Computed properties of NiPbTeO6 (P312)

NiPbTeO6 was built from MnPbTeO6 (P312) by replacing Mn by Ni.

Structure relaxed by r2SCAN in the program VASP. Also run on that structure: the hybrid HSE06 (VASP). Relaxed separately: PBEsol (GPAW).

Computing times, on virtual CPUs of a shared Intel Xeon server
Method | k-points | One run
r2SCAN (VASP) | 8×8×6 | not given
r2SCAN (GPAW) | 8×8×6 | 3.7 min on 8 CPUs
PBEsol (GPAW) | 8×8×6 | 2.3 min on 4 CPUs
MS-B86bl (VASP) | 8×8×6 | not given
HSE06 (VASP) | 4×4×4 | not given
PBEsol+DMFT (w2dynamics) | 10×10×8 | not given
One run is the wall time to compute the 9-atom cell from scratch, at fixed geometry with those k-points, plus any analysis of its bands, orbitals and charges, which differs between methods. DMFT's k-points and times are for primitive cells, which can have fewer atoms, and one run covers its bands and all the iterations of its loop.

The properties listed below are for a state with no moment on Ni. Spin-orbit coupling is left out of the properties listed below, though the crystal holds Pb and Te.

Method | Band gap (eV) | Formation energy (eV/atom) | Volume per atom (Å³)
r2SCAN | 0.56 | −1.177 | 13.24
HSE06 | 1.19 | n/a | n/a
PBEsol | 0.34 | −1.063 | 13.08

In r2SCAN the gap is indirect; the valence edge is mainly O p and Pb s; the conduction edge is mainly Ni d and O p. The machine-learned potential PET-OMat-S has no result, as it relaxes the crystal to another structure. Dynamical mean-field theory (PBEsol+DMFT in w2dynamics; U = 8.9 eV and J = 0.93 eV on Ni d; a static U of 8 eV on O p and 2 eV on Te p) describes the paramagnet at 600 K. Such results depend on U and J, and some true Mott insulators stay metals. The paramagnet is a semimetal, or has a gap too narrow to survive at this temperature. It has no large unscreened d moment.

data_NiPbTeO6
_symmetry_space_group_name_H-M 'P312'
_symmetry_Int_Tables_number 149
_cell_length_a 5.036
_cell_length_b 5.036
_cell_length_c 5.424
_cell_angle_alpha 90
_cell_angle_beta 90
_cell_angle_gamma 120
loop_
_atom_site_label
_atom_site_fract_x
_atom_site_fract_y
_atom_site_fract_z
O1 0.0075 0.6265 0.3034
Ni1 0.3333 0.6667 0.5
Te1 0.6667 0.3333 0.5
Pb1 0 0 0